Crystal record: La4Ti2Zn2Bi3AsO4 (Fmm2)

La4Ti2Zn2Bi3AsO4 was built from La2TiZnSb2O2 (P-4m2) by replacing Sb by As, then replacing 75% of the As by Bi in an ordered pattern.

Structure relaxed by r2SCAN in our DFT code. Also run on that structure: the hybrid HSE06 (our DFT code). Relaxed separately: PBEsol (our DFT code) and the machine-learned potential SevenNet-l3i5.

Computing times, on virtual CPUs of a shared AMD EPYC server
Method | k-points | One run
r2SCAN (our DFT code) | 6×6×6 | 2.4 min on 2 CPUs
r2SCAN (VASP) | 6×6×6 | not given
PBEsol (our DFT code) | 6×6×6 | 2.7 min on 1 CPU
r2SCAN+D3(BJ) (our DFT code) | 6×6×6 | 88 s on 2 CPUs
HSE06 (our DFT code) | 6×6×6 | 1.8 min on 16 CPUs
HSEsol (our DFT code) | 6×6×6 | 2 min on 16 CPUs
SevenNet-l3i5 | n/a | under 1 s on 1 CPU
PBEsol+DMFT (w2dynamics) | 6×6×6 | not given
One run is the wall time to compute the 16-atom cell from scratch, at fixed geometry with those k-points, plus any analysis of its bands, orbitals and charges, which differs between methods. DMFT's k-points and times are for primitive cells, which can have fewer atoms, and one run covers its bands and all the iterations of its loop.

A machine-learned potential finds that this structure, once disturbed, distorts and gains at least 10 meV per atom. HSE06 tends to make a metal's bands too wide and its moments too large, so a GGA is often nearer to measurement. The density of states is a broadened average over interpolated bands, and can be 20% or more from the value at the Fermi level itself.

The crystal is orthorhombic (Fmm2). Its primitive cell in extended XYZ format, in Å:
16
Lattice="-4.1939 0 -4.205 -4.1939 0 4.205 4.1939 9.8146 0" pbc="T T T"
O -2.097 4.842 2.101
O -2.097 4.842 -2.101
O -0.005 4.864 0
O -4.189 4.864 0
Ti -0.127 0.118 0
Ti -4.067 0.118 0
Zn -2.097 0.105 2.064
Zn -2.097 0.105 -2.064
Bi 0 8.034 -2.103
Bi 0 8.034 2.103
Bi -6.291 1.825 0
As -2.097 1.704 0
La -4.194 3.694 2.103
La -4.194 3.694 -2.103
La 2.097 6.022 0
La -2.097 6.024 0

Property | Method and value
Formation energy (eV/atom) | r2SCAN gives −1.894, PBEsol gives −1.744, SevenNet-l3i5 gives −1.694
Volume per atom (Å³) | r2SCAN gives 21.64, PBEsol gives 20.88, SevenNet-l3i5 gives 22.01
Density of states within 0.4 eV of E_F (states/eV per atom) | r2SCAN gives 0.53, HSE06 gives 0.38, PBEsol gives 0.57

It has no band gap in r2SCAN. It has none in HSE06 or HSEsol either. Dynamical mean-field theory (PBEsol+DMFT in w2dynamics; U = 4.6 eV and J = 0.57 eV on Ti d; a static U of 2 eV on As p and 8 eV on O p; no 4f states) describes the paramagnet at 600 K. Such results depend on U and J, and some true Mott insulators stay metals. The paramagnet is a Fermi liquid. It has a mass enhancement of 1.4 and no large unscreened d moment.